CrPt2 (Cmcm)

The starting structure is a calculated one from the Alexandria database (agm003197073).

The geometry is from r2SCAN (VASP, 450 eV cutoff) under symmetry constraints. Single-point runs followed with SOGGA (VASP). Values from PBEsol (VASP) and the machine-learned potential SevenNet-0 follow a separate relaxation.

Computing times, on virtual CPUs of a shared Intel Xeon server
Method | k-points | One run
r2SCAN (VASP) | 10×10×9 | not given
r2SCAN (GPAW) | 10×10×9 | 15 min on 8 CPUs
PBEsol (VASP) | 10×10×9 | not given
SOGGA (VASP) | 10×10×9 | not given
SevenNet-0 | n/a | under 1 s on 1 CPU
PBEsol+DMFT (w2dynamics) | 10×8×10 | not given
One run is the wall time to compute the 6-atom cell from scratch, at fixed geometry with those k-points, plus any analysis of its bands, orbitals and charges, which differs between methods. DMFT's k-points and times are for primitive cells, which can have fewer atoms, and one run covers its bands and all the iterations of its loop.

r2SCAN tends to overstate a metal's moments. SOGGA is a GGA for solids, which keeps the gradient expansion to second order. The density of states is a broadened average over interpolated bands, and can be 20% or more from the value at the Fermi level itself. The spins were started parallel, and another order may lie lower.

Formation energy (eV/atom): r2SCAN gives −0.288, PBEsol gives −0.170, SevenNet-0 gives −0.244
Spin moment per atom (μB): r2SCAN gives 1.05, PBEsol gives 0.78, SOGGA gives 0.84
Volume per atom (Å³): r2SCAN gives 14.89, PBEsol gives 14.14, SevenNet-0 gives 14.58
Bulk modulus (GPa): SevenNet-0 gives 219
Density of states at E_F (states/eV per atom): r2SCAN gives 1.16, PBEsol gives 1.19, SOGGA gives 1.26

It has no band gap in r2SCAN, and the states at the Fermi level are mainly Pt d and Cr d. Dynamical mean-field theory (PBEsol+DMFT in w2dynamics; U = 4.5 eV and J = 0.7 eV on Cr d) describes the paramagnet at 600 K. Such results depend on U and J. The paramagnet is a bad metal, in which d electrons of Cr scatter too strongly to form quasiparticles, so it has no mass enhancement. It has unscreened d moments of up to 3.5 μB.

At 0 K, SevenNet-0 finds no imaginary vibration in a supercell of 48 atoms.

The crystal is orthorhombic (Cmcm). Its primitive cell in JSON:
{"lattice_angstrom": [[1.8836, -5.9804, 0.0], [1.8836, 5.9804, 0.0], [0.0, 0.0, 3.9661]], "species": ["Cr", "Cr", "Pt", "Pt", "Pt", "Pt"], "fractional": [[0.9105, 0.0895, 0.75], [0.0895, 0.9105, 0.25], [0.5784, 0.4216, 0.75], [0.4216, 0.5784, 0.25], [0.2558, 0.7442, 0.75], [0.7442, 0.2558, 0.25]]}